Crystal record: B3C6P2N (P1)

This crystal was modelled from BC2N (Pmm2) by replacing 66.7% of the N by P in an ordered pattern.

Structure relaxed by PBEsol in a DFT program. Relaxed separately: the machine-learned potential PET-OMAD-S.

The formation energy's elemental references include diamond-cubic C and orthorhombic P.

Property | PBEsol | PET-OMAD-S
Band gap (eV) | 1.46 | n/a
Formation energy (eV/atom) | 0.148 | 0.137
Volume per atom (Å³) | 7.41 | 7.42
Mean static permittivity | 8.2 | n/a
Bulk modulus (GPa) | 293 | 283
Harmonic-mean electron mass (m_e) | 0.802 | n/a

In PBEsol the gap is indirect; the valence edge is mainly C p, P p and B p; the conduction edge is mainly C s and P p.

At 0 K, PBEsol finds no imaginary vibration at the zone centre. In PBEsol it is unstable against its elements.

data_B3C6P2N
_symmetry_space_group_name_H-M 'P1'
_symmetry_Int_Tables_number 1
_cell_length_a 3.883
_cell_length_b 4.78
_cell_length_c 5.532
_cell_angle_alpha 72.63
_cell_angle_beta 89.72
_cell_angle_gamma 66.23
loop_
_atom_site_label
_atom_site_fract_x
_atom_site_fract_y
_atom_site_fract_z
B1 0.3854 0.7801 0.1105
B2 0.6783 0.0758 0.8129
B3 0.0344 0.4479 0.4772
C1 0.9539 0.086 0.0326
C2 0.285 0.4198 0.7213
C3 0.632 0.7528 0.3745
C4 0.0107 0.4206 0.9399
C5 0.4087 0.7232 0.6371
C6 0.7295 0.0582 0.2763
N1 0.6297 0.7378 0.8684
P1 0.9633 0.0762 0.5474
P2 0.29 0.4198 0.2009

Computing times, on virtual CPUs of a shared Intel Xeon (Granite Rapids) server
Method | k-points | One run
PBEsol | 8×7×5 | 2 min on 1 CPU
PET-OMAD-S | n/a | under 1 s on 1 CPU
One run is the wall time to compute the 12-atom cell from scratch, at fixed geometry with those k-points, plus any analysis of its bands, orbitals and charges, which differs between methods.